Relaxed structures: LiTl4F5

In LiTl4F5, one F atom in 15 (2-fold site) was replaced by O, S or Cl. All runs used one cell of 30 atoms, in which the atoms and the lattice relaxed.

LiTl4F5 (I4/m), relaxed in PBEsol (our DFT code):
{"group": "I4/m", "cell": {"a": 9.513, "c": 3.912}, "sites": [["F", "2b", 0, 0, 0.5], ["F", "8h", 0.1429, 0.1677, 0], ["Li", "2a", 0, 0, 0], ["Tl", "8h", 0.0609, 0.7265, 0.5]]}

LiTl4F5 (I4/m), relaxed in vdW-DF3-opt2 (Quantum ESPRESSO):
{"group": "I4/m", "cell": {"a": 9.623, "c": 3.924}, "sites": [["F", "2b", 0, 0, 0.5], ["F", "8h", 0.1394, 0.1685, 0], ["Li", "2a", 0, 0, 0], ["Tl", "8h", 0.0602, 0.728, 0.5]]}

LiTl4F5 (I4/m), relaxed in HSE03 (our DFT code):
{"group": "I4/m", "cell": {"a": 10.032, "c": 3.893}, "sites": [["F", "2b", 0, 0, 0.5], ["F", "8h", 0.1332, 0.166, 0], ["Li", "2a", 0, 0, 0], ["Tl", "8h", 0.0637, 0.7381, 0.5]]}

O substituting for F (2-fold site) in LiTl4F5 (I4/m), 1 in 15, spin-polarized, relaxed in PBEsol (our DFT code):
{"group": "I4/m", "cell": {"a": 9.227, "c": 12.018}, "sites": [["F", "4e", 0, 0, 0.3382], ["F", "8h", 0.1537, 0.8317, 0.5], ["F", "16i", 0.1507, 0.8338, 0.1753], ["Li", "2b", 0, 0, 0.5], ["Li", "4e", 0, 0, 0.1725], ["O", "2a", 0, 0, 0], ["Tl", "8h", 0.0534, 0.2596, 0], ["Tl", "16i", 0.0561, 0.2832, 0.3367]]}

O substituting for F (2-fold site) in LiTl4F5 (I4/m), 1 in 15, spin-polarized, relaxed in HSE03 (our DFT code):
{"group": "I4/m", "cell": {"a": 9.685, "c": 12.024}, "sites": [["F", "4e", 0, 0, 0.3391], ["F", "8h", 0.1464, 0.8313, 0.5], ["F", "16i", 0.1424, 0.8348, 0.1753], ["Li", "2b", 0, 0, 0.5], ["Li", "4e", 0, 0, 0.1759], ["O", "2a", 0, 0, 0], ["Tl", "8h", 0.0595, 0.2484, 0], ["Tl", "16i", 0.0611, 0.2735, 0.3369]]}

S substituting for F (2-fold site) in LiTl4F5 (I4/m), 1 in 15, spin-polarized, relaxed in PBEsol (our DFT code):
30
Lattice="4.5601 -4.5569 6.4866 -4.5567 -4.5552 6.4852 -4.5584 -4.5566 -6.4877" pbc="T T T"
F -6.018 -6.113 -2.056
F -3.013 -5.994 -2.052
F -1.572 -7.663 -0.089
F -1.458 -1.552 -0.086
Tl -5.202 -7.162 0.03
Tl -1.958 -5.182 0.031
Tl -6.479 -9.749 2.167
S -0.012 -9.107 2.173
Tl -2.662 -8.463 2.175
Tl 0.632 -6.457 2.174
F -3.081 -6.026 2.172
Tl -0.657 -2.644 2.173
Tl -3.941 -11.053 4.312
Tl -5.201 -7.161 4.316
Tl -1.961 -5.177 4.315
Tl 1.933 -3.921 4.314
F -1.572 -7.659 4.433
F 1.433 -7.548 4.436
Li -0.001 -9.107 4.599
F -3.127 -12.103 6.397
F -3.008 -5.994 6.402
Tl -2.622 -8.478 6.517
Tl 0.617 -6.495 6.519
F -0.011 -9.106 6.554
F -1.486 -10.596 8.659
Li -0.01 -9.109 8.658
F -1.503 -7.628 8.659
F 1.463 -7.619 8.659
F -0.012 -9.108 10.764
Li -0.016 -9.103 12.72

Cl substituting for F (2-fold site) in LiTl4F5 (I4/m), 1 in 15, relaxed in PBEsol (our DFT code):
30
Lattice="4.7028 -4.7038 6.2308 -4.7052 -4.7057 6.2312 -4.7047 -4.7036 -6.2291" pbc="T T T"
F -3.227 -6.242 -1.995
F -3.168 -3.209 -2.005
Li -4.712 -4.734 -1.821
F -7.878 -7.91 -0.077
F -1.497 -7.865 -0.08
Tl -5.369 -7.345 0.006
Tl -2.071 -5.359 0
Tl -6.653 -10.117 2.079
Cl -0.009 -9.408 2.073
Tl -2.772 -8.7 2.078
Tl 0.701 -6.644 2.088
F -3.232 -6.221 2.072
F -3.195 -3.227 2.076
Tl -0.716 -2.765 2.067
Tl -4.05 -11.466 4.15
F -1.544 -10.904 4.231
F -1.514 -7.87 4.223
Tl -5.366 -7.341 4.16
Tl -2.071 -5.363 4.152
Tl 2.058 -4.047 4.156
Tl -2.644 -8.753 6.233
Tl 0.644 -6.775 6.226
F -3.204 -6.245 6.159
F 3.146 -6.209 6.159
F -0.012 -9.408 6.296
F -1.526 -10.888 8.312
Li -0.008 -9.408 8.312
F -1.488 -7.891 8.315
F -0.006 -9.411 10.321
Li 0.003 -9.378 12.201

Cl substituting for F (2-fold site) in LiTl4F5 (I4/m), 1 in 15, relaxed in vdW-DF3-opt2 (Quantum ESPRESSO):
30
Lattice="4.772 -4.7731 6.2042 -4.7731 -4.7735 6.2047 -4.7724 -4.772 -6.2029" pbc="T T T"
F -3.321 -6.354 -1.98
F -3.194 -3.31 -1.985
Li -4.783 -4.787 -1.808
F -7.973 -8.082 -0.085
F -1.466 -7.964 -0.087
Tl -5.427 -7.429 0.002
Tl -2.125 -5.418 -0.002
Tl -6.778 -10.254 2.071
Cl -0.007 -9.545 2.068
Tl -2.78 -8.839 2.068
Tl 0.703 -6.772 2.073
F -3.322 -6.327 2.065
F -3.224 -3.315 2.067
Tl -0.715 -2.775 2.064
Tl -4.132 -11.663 4.135
Tl -5.422 -7.423 4.141
Tl -2.127 -5.42 4.136
Tl 2.114 -4.129 4.138
F -1.584 -11.007 4.223
F -1.476 -7.967 4.219
F -3.311 -6.355 6.123
F 3.181 -6.237 6.12
Tl -2.661 -8.9 6.205
Tl 0.636 -6.896 6.199
F -0.008 -9.543 6.278
F -1.562 -11.003 8.273
Li -0.007 -9.544 8.27
F -1.463 -7.992 8.275
F -0.005 -9.546 10.268
Li -0.004 -9.531 12.149
